Computed properties of La3CeCu2O8 (Amm2)

This crystal was modelled from La2CuO4 (I4/mmm) by replacing 25% of the La by Ce in an ordered pattern.

Structure relaxed by PBEsol in the program VASP. Also run on that structure: r2SCAN (VASP). Relaxed separately: the machine-learned potential MACE-MPA-0.

Computing times, on virtual CPUs of a shared Intel Xeon server
Method | k-points | One run
PBEsol (VASP) | 6×6×6 | 5.3 min on 16 CPUs
r2SCAN (VASP) | 6×6×6 | 45 min on 8 CPUs
MS-B86bl (VASP) | 6×6×6 | 92 min on 8 CPUs
HSE06 (VASP) | 4×4×4 | 1.9 h on 16 CPUs
MACE-MPA-0 | n/a | under 1 s on 1 CPU
One run is the wall time to compute the 14-atom cell from scratch, at fixed geometry with those k-points, plus any analysis of its bands, orbitals and charges, which differs between methods.

The spins were started parallel, and another order may lie lower.

data_La3CeCu2O8
_symmetry_space_group_name_H-M 'Amm2'
_symmetry_Int_Tables_number 38
_cell_length_a 5.606
_cell_length_b 5.608
_cell_length_c 12.122
_cell_angle_alpha 90
_cell_angle_beta 90
_cell_angle_gamma 90
loop_
_atom_site_label
_atom_site_fract_x
_atom_site_fract_y
_atom_site_fract_z
O1 0.254 0.2458 0.0027
O2 0.2566 0.2424 0.2457
Cu1 0 0 0.0032
Cu2 0.5 0 0.503
Ce1 0.5 0 0.1486
La1 0 0 0.6415
La2 0 0 0.3537
La3 0.5 0 0.8564

At 0 K, MACE-MPA-0 finds no imaginary vibration at the zone centre. Its PBEsol energy of mixing from La2CuO4 and Ce2CuO4 in the I4/mmm structure is −56 meV/atom.

Formation energy (eV/atom): PBEsol gives −2.800, MACE-MPA-0 gives −2.862
Spin moment per atom (μB): PBEsol gives 0.01, r2SCAN gives 0.01
Volume per atom (Å³): PBEsol gives 13.61, MACE-MPA-0 gives 14.19
Bulk modulus (GPa): MACE-MPA-0 gives 137

It has no band gap in PBEsol, and the states at the Fermi level are mainly Ce f. PBEsol in the program GPAW has no result, as it didn't converge within the allowed steps.